Computed properties of BaAu2BiSb (P4/nmm)

The starting structure is a calculated one from the Open Quantum Materials Database.

The geometry is from r2SCAN (VASP, 520 eV cutoff) under symmetry constraints. Values from PBEsol (GPAW) and the machine-learned potential PET-OMAD-S follow a separate relaxation.

Computing times, on virtual CPUs of a shared Intel Xeon server
Method | k-points | One run
r2SCAN (VASP) | 6×6×3 | not given
r2SCAN (GPAW) | 6×6×3 | 9.6 min on 8 CPUs
PBEsol (GPAW) | 6×6×3 | 1.9 min on 4 CPUs
r2SCAN+rVV10 (VASP) | 6×6×3 | not given
HSE06 (VASP) | 6×6×4 | not given
PET-OMAD-S | n/a | under 1 s on 1 CPU
One run is the wall time to compute the 10-atom cell from scratch, at fixed geometry with those k-points, plus any analysis of its bands, orbitals and charges, which differs between methods. HSE06 (VASP) takes its exact exchange from every second k-point along each axis.

The density of states is a broadened average over interpolated bands, and can be 20% or more from the value at the Fermi level itself.

The crystal is tetragonal (P4/nmm). Its primitive cell in extended XYZ format, in Å:
10
Lattice="4.9887 0 0 0 4.9887 0 0 0 11.2243" pbc="T T T"
Sb 2.494 0 9.882
Sb 0 2.494 1.343
Ba 2.494 0 2.577
Ba 0 2.494 8.648
Au 0 0 0
Au 2.494 2.494 0
Au 2.494 0 7.205
Au 0 2.494 4.019
Bi 0 0 5.612
Bi 2.494 2.494 5.612

Property | Method and value
Formation energy (eV/atom) | r2SCAN gives −0.651, PBEsol gives −0.610, PET-OMAD-S gives −0.581
Volume per atom (Å³) | r2SCAN gives 27.93, PBEsol gives 27.14, PET-OMAD-S gives 26.96
Density of states at E_F (states/eV per atom) | r2SCAN gives 0.40, PBEsol gives 0.39
Highest phonon at Γ (cm⁻¹) | PBEsol gives 166, PET-OMAD-S gives 168

It has no band gap in r2SCAN. It has none in HSE06 either.

At 0 K, PBEsol finds it unstable, with imaginary vibration at the zone centre (down to 34i cm⁻¹).